Crystal record: Ba2GaTaN4 (P4mm)

This crystal was derived from Sr2GaVN4 (P4mm; itself made from SrTiN2 by substitution) by replacing V by Ta, then replacing Sr by Ba.

The geometry is from PBEsol (VASP, 520 eV cutoff) under symmetry constraints. Single-point runs followed with the hybrid HSE06@PBE (GPAW) and r2SCAN+rVV10 (VASP). Values from the machine-learned potential MACE-MPA-0+D3(BJ) follow a separate relaxation.

Computing times, on virtual CPUs of a shared server
Method | k-points | One run
PBEsol (VASP) | 7×7×3 | not given
r2SCAN+rVV10 (VASP) | 7×7×3 | not given
HSE06@PBE (GPAW) | 4×4×2 | 3.1 min on 2 CPUs
MACE-MPA-0+D3(BJ) | n/a | under 1 s on 1 CPU
One run is the wall time to compute the 8-atom cell from scratch, at fixed geometry with those k-points, plus any analysis of its bands, orbitals and charges, which differs between methods.

A machine-learned potential finds that this structure, once disturbed, distorts and gains at least 45 meV per atom.

The crystal is tetragonal (P4mm). Its primitive cell in extended XYZ format, in Å:
8
Lattice="4.0138 0 0 0 4.0138 0 0 0 8.0901" pbc="T T T"
N 0 0 6.577
N 2.007 2.007 1.358
N 0 2.007 4.099
N 2.007 0 4.099
Ta 0 0 4.714
Ga 2.007 2.007 3.248
Ba 0 0 1.419
Ba 2.007 2.007 6.846

Property | Method and value
Band gap (eV) | PBEsol gives 0.66, HSE06@PBE gives 2.10, r2SCAN+rVV10 gives 1.06
Formation energy (eV/atom) | PBEsol gives −0.869, MACE-MPA-0+D3(BJ) gives −0.940
Volume per atom (Å³) | PBEsol gives 16.29, MACE-MPA-0+D3(BJ) gives 16.34
Bulk modulus (GPa) | MACE-MPA-0+D3(BJ) gives 112

In PBEsol the valence edge is mainly N p; the conduction edge is mainly Ta d.

At 0 K, MACE-MPA-0+D3(BJ) finds it unstable, with imaginary vibration in a supercell of 32 atoms (down to 219i cm⁻¹).